Orthorhombic PbGe2Si5 from first principles

This crystal was modelled from SnGe2Si5 (Pmm2; itself made from Si by substitution) by replacing Sn by Pb.

We optimised the atoms and lattice with plane-wave r2SCAN in our DFT code, keeping the symmetry. For comparison we relaxed it with the hybrid HSE06 (our DFT code), PBEsol (our DFT code) and the hybrid r2SCAN0+SOC (our DFT code).

Computing times, on virtual CPUs of a shared AMD EPYC server
Method | k-points | One run
r2SCAN (our DFT code) | 10×10×4 | 2.1 min on 1 CPU
r2SCAN (VASP) | 10×10×4 | not given
PBEsol (our DFT code) | 10×10×4 | 1.7 min on 1 CPU
r2SCAN+SOC (our DFT code) | 10×10×4 | 2.4 min on 2 CPUs
MVS (VASP) | 10×10×4 | not given
HSE06 (our DFT code) | 10×10×4 | 87 s on 8 CPUs
r2SCAN0+SOC (our DFT code) | 4×4×2 | 2.6 min on 8 CPUs
One run is the wall time to compute the 8-atom cell from scratch, at fixed geometry with those k-points, plus any analysis of its bands, orbitals and charges, which differs between methods. Semilocal runs correct the energies, forces and stresses of r2SCAN0+SOC (our DFT code) for a coarse k-mesh, and a single run's time leaves them out.

r2SCAN0 is a global hybrid on r2SCAN. r2SCAN0 typically makes a semiconductor's gap 0.7 eV too wide.

data_PbGe2Si5
_symmetry_space_group_name_H-M 'Pmm2'
_symmetry_Int_Tables_number 25
_cell_length_a 3.995
_cell_length_b 4
_cell_length_c 11.43
_cell_angle_alpha 90
_cell_angle_beta 90
_cell_angle_gamma 90
loop_
_atom_site_label
_atom_site_fract_x
_atom_site_fract_y
_atom_site_fract_z
Si1 0 0 0.2262
Si2 0.5 0.5 0.5189
Si3 0 0 0.7575
Si4 0 0.5 0.1128
Si5 0.5 0.5 0.9972
Ge1 0 0.5 0.6375
Ge2 0.5 0 0.8771
Pb1 0.5 0 0.3729

Property | r2SCAN | HSE06 | PBEsol | r2SCAN0+SOC
Band gap (eV) | 0.07 | 0.42 | 0.00 | 0.98
Formation energy (eV/atom) | 0.158 | 0.168 | 0.167 | n/a
Volume per atom (Å³) | 22.83 | 22.79 | 22.70 | 22.41
Bulk modulus (GPa) | n/a | 78 | 73 | n/a
Harmonic-mean electron mass (m_e) | n/a | 0.261 | n/a | n/a
Harmonic-mean hole mass (m_e) | n/a | 0.15 | n/a | n/a
Shear modulus (GPa) | n/a | 55 | 45 | n/a
Debye temperature from elasticity (K) | n/a | 405 | 368 | n/a

The tight-binding model GFN1-xTB disagrees on the shear modulus, giving 26 GPa.

At 0 K, r2SCAN finds no imaginary vibration at the zone centre. In r2SCAN it is unstable against its elements.